Relaxed structures: SrNi2ZnF8

Films of SrNi2ZnF8 were cut with (010) or (100) faces. Each has the bulk's composition, and bare surfaces. Indices refer to the conventional cell of the ordered crystal (Cmmm). The in-plane lattice was held at the bulk's, and all atoms relaxed.

The (010) surface of SrNi2ZnF8 (Cmmm), 10.5 Å film, spin-polarized, relaxed in HSE06:
36
Lattice="6.5675 0 0 0 6.8305 0 0 0 22.6992" pbc="T T F"
F 0 0 6.609
F 3.284 0 6.613
Sr 0 3.415 7.62
Ni 1.708 0 7.761
Ni 4.859 0 7.761
F 1.876 2.047 7.782
F 4.692 2.047 7.782
F 1.876 4.783 7.782
F 4.692 4.783 7.782
Zn 3.284 3.415 8.143
F 0 0 8.999
F 3.284 0 9.239
F 0 3.415 10.084
F 3.284 3.415 10.083
Sr 0 0 11.35
Zn 3.284 0 11.35
F 1.842 1.452 11.35
F 4.726 1.452 11.35
Ni 1.666 3.415 11.35
Ni 4.902 3.415 11.35
F 1.842 5.378 11.35
F 4.726 5.378 11.35
F 0 3.415 12.616
F 3.284 3.415 12.616
F 3.284 0 13.461
F 0 0 13.7
Zn 3.284 3.415 14.556
Ni 1.708 0 14.938
Ni 4.859 0 14.938
F 1.876 2.047 14.918
F 4.692 2.047 14.918
F 1.876 4.783 14.918
F 4.692 4.783 14.918
Sr 0 3.415 15.079
F 0 0 16.09
F 3.284 0 16.086

The (010) surface of SrNi2ZnF8 (Cmmm), 10.5 Å film, spin-polarized, relaxed in PBEsol:
36
Lattice="6.5124 0 0 0 6.783 0 0 0 22.6992" pbc="T T F"
F 0 0 6.643
F 3.256 0 6.658
Sr 0 3.391 7.658
Ni 1.692 0 7.809
Ni 4.82 0 7.809
F 1.862 2.025 7.811
F 4.651 2.025 7.811
F 1.862 4.758 7.811
F 4.651 4.758 7.811
Zn 3.256 3.391 8.17
F 0 0 9.016
F 3.256 0 9.249
F 0 3.391 10.097
F 3.256 3.391 10.106
Sr 0 0 11.35
Zn 3.256 0 11.35
F 1.828 1.444 11.35
F 4.685 1.444 11.35
Ni 1.649 3.391 11.35
Ni 4.863 3.391 11.35
F 1.828 5.339 11.35
F 4.685 5.339 11.35
F 0 3.391 12.602
F 3.256 3.391 12.593
F 3.256 0 13.45
F 0 0 13.684
Zn 3.256 3.391 14.529
Ni 1.692 0 14.89
Ni 4.82 0 14.89
F 1.862 2.025 14.889
F 4.651 2.025 14.889
F 1.862 4.758 14.889
F 4.651 4.758 14.889
Sr 0 3.391 15.041
F 3.256 0 16.041
F 0 0 16.057

The (010) surface of SrNi2ZnF8 (Cmmm), 10.5 Å film, spin-polarized, relaxed in r2SCAN:
36
Lattice="6.5347 0 0 0 6.7923 0 0 0 22.6992" pbc="T T F"
F 0 0 6.632
F 3.267 0 6.643
Sr 0 3.396 7.603
Ni 1.702 0 7.805
Ni 4.832 0 7.805
F 1.873 2.028 7.827
F 4.662 2.028 7.827
F 1.873 4.764 7.827
F 4.662 4.764 7.827
Zn 3.267 3.396 8.179
F 0 0 9.011
F 3.267 0 9.255
F 0 3.396 10.081
F 3.267 3.396 10.102
Sr 0 0 11.35
Zn 3.267 0 11.35
F 1.843 1.446 11.35
F 4.692 1.446 11.35
Ni 1.652 3.396 11.35
Ni 4.883 3.396 11.35
F 1.843 5.347 11.35
F 4.692 5.347 11.35
F 0 3.396 12.618
F 3.267 3.396 12.597
F 3.267 0 13.444
F 0 0 13.688
Zn 3.267 3.396 14.52
Ni 1.702 0 14.895
Ni 4.832 0 14.895
F 1.873 2.028 14.872
F 4.662 2.028 14.872
F 1.873 4.764 14.872
F 4.662 4.764 14.872
Sr 0 3.396 15.096
F 0 0 16.067
F 3.267 0 16.057

The (010) surface of SrNi2ZnF8 (Cmmm), 10.5 Å film, spin-polarized, relaxed in r2SCAN+rVV10:
36
Lattice="6.5181 0 0 0 6.7658 0 0 0 22.6992" pbc="T T F"
F 0 0 6.649
F 3.259 0 6.661
Sr 0 3.383 7.606
Ni 1.698 0 7.826
Ni 4.82 0 7.826
F 1.866 2.018 7.854
F 4.652 2.018 7.854
F 1.866 4.748 7.854
F 4.652 4.748 7.854
Zn 3.259 3.383 8.198
F 0 0 9.022
F 3.259 0 9.268
F 0 3.383 10.08
F 3.259 3.383 10.112
Sr 0 0 11.35
Zn 3.259 0 11.35
F 1.838 1.44 11.35
F 4.68 1.44 11.35
Ni 1.644 3.383 11.35
Ni 4.874 3.383 11.35
F 1.838 5.326 11.35
F 4.68 5.326 11.35
F 0 3.383 12.62
F 3.259 3.383 12.587
F 3.259 0 13.432
F 0 0 13.677
Zn 3.259 3.383 14.502
F 1.866 2.018 14.845
F 4.652 2.018 14.845
F 1.866 4.748 14.845
F 4.652 4.748 14.845
Ni 1.698 0 14.873
Ni 4.82 0 14.873
Sr 0 3.383 15.093
F 3.259 0 16.038
F 0 0 16.05

The (100) surface of SrNi2ZnF8 (Cmmm), 10.2 Å film, spin-polarized, relaxed in HSE06:
36
Lattice="6.5675 0 0 0 7.086 0 0 0 22.6319" pbc="T T F"
F 1.893 3.543 6.531
F 4.675 3.543 6.531
F 3.284 1.227 7.742
F 3.284 5.859 7.742
Sr 0 3.543 7.771
Zn 3.284 3.543 7.828
Ni 1.704 0 7.95
Ni 4.863 0 7.95
F 0 1.161 7.892
F 0 5.925 7.892
F 1.859 3.543 9.337
F 4.708 3.543 9.337
F 1.869 0 9.883
F 4.699 0 9.883
Sr 0 0 11.316
Zn 3.284 0 11.316
F 3.284 2.146 11.316
F 0 2.339 11.316
Ni 1.73 3.543 11.316
Ni 4.837 3.543 11.316
F 0 4.747 11.316
F 3.284 4.94 11.316
F 1.869 0 12.749
F 4.699 0 12.749
F 1.859 3.543 13.295
F 4.708 3.543 13.295
Ni 1.704 0 14.682
Ni 4.863 0 14.682
F 0 1.161 14.74
F 0 5.925 14.74
Zn 3.284 3.543 14.804
F 3.284 1.227 14.89
Sr 0 3.543 14.861
F 3.284 5.859 14.89
F 1.893 3.543 16.101
F 4.675 3.543 16.101

The (100) surface of SrNi2ZnF8 (Cmmm), 10.2 Å film, spin-polarized, relaxed in PBEsol:
36
Lattice="6.5124 0 0 0 7.022 0 0 0 22.6319" pbc="T T F"
F 1.885 3.511 6.551
F 4.627 3.511 6.551
F 3.256 1.213 7.769
Sr 0 3.511 7.787
F 3.256 5.809 7.769
F 0 1.15 7.932
Zn 3.256 3.511 7.864
F 0 5.872 7.932
Ni 1.686 0 7.972
Ni 4.827 0 7.972
F 1.84 3.511 9.353
F 4.673 3.511 9.353
F 1.857 0 9.888
F 4.655 0 9.888
Sr 0 0 11.316
Zn 3.256 0 11.316
F 3.256 2.134 11.316
F 0 2.321 11.316
Ni 1.711 3.511 11.316
Ni 4.802 3.511 11.316
F 0 4.701 11.316
F 3.256 4.888 11.316
F 1.857 0 12.743
F 4.655 0 12.743
F 1.84 3.511 13.279
F 4.673 3.511 13.279
Ni 1.686 0 14.66
Ni 4.827 0 14.66
F 0 1.15 14.7
F 0 5.872 14.7
Sr 0 3.511 14.845
Zn 3.256 3.511 14.768
F 3.256 1.213 14.863
F 3.256 5.809 14.863
F 1.885 3.511 16.081
F 4.627 3.511 16.081

The (100) surface of SrNi2ZnF8 (Cmmm), 10.2 Å film, spin-polarized, relaxed in r2SCAN:
36
Lattice="6.5347 0 0 0 7.0342 0 0 0 22.6319" pbc="T T F"
F 1.893 3.517 6.541
F 4.642 3.517 6.541
F 3.267 1.23 7.77
Sr 0 3.517 7.787
F 3.267 5.804 7.77
F 0 1.153 7.941
Zn 3.267 3.517 7.852
F 0 5.881 7.941
Ni 1.696 0 7.969
Ni 4.839 0 7.969
F 1.858 3.517 9.349
F 4.677 3.517 9.349
F 1.871 0 9.887
F 4.663 0 9.887
Sr 0 0 11.316
Zn 3.267 0 11.316
F 3.267 2.125 11.316
F 0 2.326 11.316
Ni 1.723 3.517 11.316
Ni 4.811 3.517 11.316
F 0 4.708 11.316
F 3.267 4.909 11.316
F 1.871 0 12.745
F 4.663 0 12.745
F 1.858 3.517 13.283
F 4.677 3.517 13.283
Ni 1.696 0 14.663
Ni 4.839 0 14.663
F 0 1.153 14.691
F 0 5.881 14.691
Sr 0 3.517 14.844
Zn 3.267 3.517 14.78
F 3.267 1.23 14.862
F 3.267 5.804 14.862
F 1.893 3.517 16.09
F 4.642 3.517 16.09

The (100) surface of SrNi2ZnF8 (Cmmm), 10.2 Å film, spin-polarized, relaxed in r2SCAN+rVV10:
36
Lattice="6.5181 0 0 0 6.9933 0 0 0 22.6319" pbc="T T F"
F 1.887 3.497 6.548
F 4.631 3.497 6.548
F 3.259 1.229 7.785
Sr 0 3.497 7.799
F 3.259 5.764 7.785
Zn 3.259 3.497 7.86
Ni 1.691 0 7.98
Ni 4.827 0 7.98
F 0 1.148 7.966
F 0 5.845 7.966
F 1.854 3.497 9.355
F 4.664 3.497 9.355
F 1.867 0 9.892
F 4.651 0 9.892
Sr 0 0 11.316
Zn 3.259 0 11.316
F 3.259 2.111 11.316
F 0 2.313 11.316
Ni 1.719 3.497 11.316
Ni 4.799 3.497 11.316
F 0 4.68 11.316
F 3.259 4.883 11.316
F 1.867 0 12.74
F 4.651 0 12.74
F 1.854 3.497 13.277
F 4.664 3.497 13.277
Ni 1.691 0 14.652
Ni 4.827 0 14.652
F 0 1.148 14.666
F 0 5.845 14.666
F 3.259 1.229 14.847
Sr 0 3.497 14.832
Zn 3.259 3.497 14.772
F 3.259 5.764 14.847
F 1.887 3.497 16.084
F 4.631 3.497 16.084
